Relaxed structures: W3MoS8

Biaxial strain was applied to W3MoS8 in the (010) plane. Positive strain is tensile. Indices refer to the conventional cell of the ordered crystal (Imm2). On the hexagonal axes of the simpler crystal in which Mo and W aren't told apart, (010) is of the type {0001}. The atoms and the rest of the lattice relaxed, so that the only stress is the imposed one.

W3MoS8 (Imm2), relaxed in r2SCAN+D3(BJ) (VASP):
{"group": "Imm2", "cell": {"a": 3.169, "b": 24.749, "c": 5.49}, "sites": [["Mo", "2a", 0, 0, 0.6678], ["S", "4d", 0, 0.0629, 0.333], ["S", "4d", 0, 0.1869, 0.6666], ["S", "4d", 0, 0.3131, 0.6666], ["S", "4d", 0, 0.437, 0.3338], ["W", "2b", 0, 0.5, 0.6656], ["W", "4d", 0, 0.25, 0.3333]]}

W3MoS8 (Imm2), -1% biaxial strain in the (010) plane, relaxed in r2SCAN+D3(BJ) (VASP):
{"group": "Imm2", "cell": {"a": 3.138, "b": 24.842, "c": 5.435}, "sites": [["Mo", "2a", 0, 0, 0.3323], ["S", "4d", 0, 0.0631, 0.6669], ["S", "4d", 0, 0.1867, 0.3333], ["S", "4d", 0, 0.3133, 0.3334], ["S", "4d", 0, 0.4369, 0.6664], ["W", "2b", 0, 0.5, 0.3344], ["W", "4d", 0, 0.25, 0.6667]]}

W3MoS8 (Imm2), -1% biaxial strain in the (010) plane, relaxed in rev-vdW-DF2 (VASP):
{"group": "Imm2", "cell": {"a": 3.138, "b": 24.858, "c": 5.435}, "sites": [["Mo", "2a", 0, 0, 0.6676], ["S", "4d", 0, 0.0637, 0.3335], ["S", "4d", 0, 0.1861, 0.6666], ["S", "4d", 0, 0.3139, 0.6665], ["S", "4d", 0, 0.4363, 0.3334], ["W", "2b", 0, 0.5, 0.6658], ["W", "4d", 0, 0.25, 0.3332]]}

W3MoS8 (Imm2), -2% biaxial strain in the (010) plane, relaxed in r2SCAN+D3(BJ) (VASP):
{"group": "Imm2", "cell": {"a": 3.106, "b": 24.938, "c": 5.38}, "sites": [["Mo", "2a", 0, 0, 0.3324], ["S", "4d", 0, 0.0633, 0.6667], ["S", "4d", 0, 0.1865, 0.3334], ["S", "4d", 0, 0.3135, 0.3334], ["S", "4d", 0, 0.4367, 0.6665], ["W", "2b", 0, 0.5, 0.3342], ["W", "4d", 0, 0.25, 0.6667]]}

W3MoS8 (Imm2), -2% biaxial strain in the (010) plane, relaxed in rev-vdW-DF2 (VASP):
{"group": "Imm2", "cell": {"a": 3.106, "b": 24.966, "c": 5.381}, "sites": [["Mo", "2a", 0, 0, 0.3323], ["S", "4d", 0, 0.0639, 0.6663], ["S", "4d", 0, 0.1859, 0.3335], ["S", "4d", 0, 0.3141, 0.3336], ["S", "4d", 0, 0.4361, 0.6666], ["W", "2b", 0, 0.5, 0.334], ["W", "4d", 0, 0.25, 0.6669]]}

W3MoS8 (Imm2), -3% biaxial strain in the (010) plane, relaxed in r2SCAN+D3(BJ) (VASP):
{"group": "Imm2", "cell": {"a": 3.074, "b": 25.036, "c": 5.325}, "sites": [["Mo", "2a", 0, 0, 0.3325], ["S", "4d", 0, 0.0635, 0.6666], ["S", "4d", 0, 0.1863, 0.3334], ["S", "4d", 0, 0.3137, 0.3334], ["S", "4d", 0, 0.4365, 0.6666], ["W", "2b", 0, 0.5, 0.3342], ["W", "4d", 0, 0.25, 0.6667]]}

W3MoS8 (Imm2), -3% biaxial strain in the (010) plane, relaxed in rev-vdW-DF2 (VASP):
{"group": "Imm2", "cell": {"a": 3.075, "b": 25.077, "c": 5.326}, "sites": [["Mo", "2a", 0, 0, 0.6676], ["S", "4d", 0, 0.0641, 0.3339], ["S", "4d", 0, 0.1857, 0.6665], ["S", "4d", 0, 0.3143, 0.6664], ["S", "4d", 0, 0.4359, 0.3333], ["W", "2b", 0, 0.5, 0.6661], ["W", "4d", 0, 0.25, 0.3331]]}

W3MoS8 (Imm2), -3% biaxial strain in the (010) plane, other dimensions held, relaxed in r2SCAN+D3(BJ) (VASP):
{"group": "Imm2", "cell": {"a": 3.074, "b": 24.749, "c": 5.325}, "sites": [["Mo", "2a", 0, 0, 0.3325], ["S", "4d", 0, 0.0642, 0.6666], ["S", "4d", 0, 0.1856, 0.3333], ["S", "4d", 0, 0.3144, 0.3334], ["S", "4d", 0, 0.4358, 0.6667], ["W", "2b", 0, 0.5, 0.3342], ["W", "4d", 0, 0.25, 0.6667]]}

W3MoS8 (Imm2), -3% biaxial strain in the (010) plane, other dimensions held, relaxed in rev-vdW-DF2 (VASP):
{"group": "Imm2", "cell": {"a": 3.075, "b": 24.754, "c": 5.326}, "sites": [["Mo", "2a", 0, 0, 0.6676], ["S", "4d", 0, 0.0648, 0.3339], ["S", "4d", 0, 0.1849, 0.6665], ["S", "4d", 0, 0.3151, 0.6664], ["S", "4d", 0, 0.4352, 0.3332], ["W", "2b", 0, 0.5, 0.6661], ["W", "4d", 0, 0.25, 0.3331]]}
